Orthorhombic AgCuZnSnTe4 from first principles

AgCuZnSnTe4 was built from AgCuZnSnTe4 (I-4) by rearranging the Zn and Sn atoms into a pattern of space group Ama2.

Method
Structure relaxed by r2SCAN in the program VASP. Also run on that structure: the hybrid HSE06 (VASP). Relaxed separately: PBEsol (VASP) and the machine-learned potential PET-OMAD-S.

Computing times, on virtual CPUs of a shared Intel Xeon server
Method | k-points | One run
r2SCAN (VASP) | 4×4×4 | not given
r2SCAN (GPAW) | 4×4×4 | 9.3 min on 8 CPUs
PBEsol (VASP) | 4×4×4 | not given
HSE06 (VASP) | 4×4×4 | not given
PET-OMAD-S | n/a | under 1 s on 1 CPU
One run is the wall time to compute the 16-atom cell from scratch, at fixed geometry with those k-points, plus any analysis of its bands, orbitals and charges, which differs between methods. HSE06 (VASP) takes its exact exchange from every second k-point along each axis.

HSE06 tends to make a metal's bands too wide and its moments too large, so a GGA is often nearer to measurement. The density of states is a broadened average over interpolated bands, and can be 20% or more from the value at the Fermi level itself.

Properties
Property | Method and value
Formation energy (eV/atom) | r2SCAN gives −0.241, PBEsol gives −0.142, PET-OMAD-S gives −0.131
Volume per atom (Å³) | r2SCAN gives 30.36, PBEsol gives 29.53, PET-OMAD-S gives 29.68
Bulk modulus (GPa) | PET-OMAD-S gives 46
Density of states within 0.4 eV of E_F (states/eV per atom) | r2SCAN gives 0.25, HSE06 gives 0.13, PBEsol gives 0.28

It has no band gap in r2SCAN, and the states at the Fermi level are mainly Te p and Cu d. It has none in HSE06 either.

Stability
At 0 K, PET-OMAD-S finds no imaginary vibration at the zone centre. In r2SCAN another ordering, of space group C2, lies 27 meV/atom lower.

Structure
data_AgCuZnSnTe4
_symmetry_space_group_name_H-M 'Ama2'
_symmetry_Int_Tables_number 40
_cell_length_a 8.866
_cell_length_b 8.817
_cell_length_c 12.426
_cell_angle_alpha 90
_cell_angle_beta 90
_cell_angle_gamma 90
loop_
_atom_site_label
_atom_site_fract_x
_atom_site_fract_y
_atom_site_fract_z
Cu1 0.25 0.2554 0.2489
Zn1 0 0 0.5124
Sn1 0 0 0.9899
Ag1 0.25 0.2337 0.7521
Te1 0.25 0.4839 0.1231
Te2 0.25 0.0093 0.137
Te3 0.014 0.2328 0.3683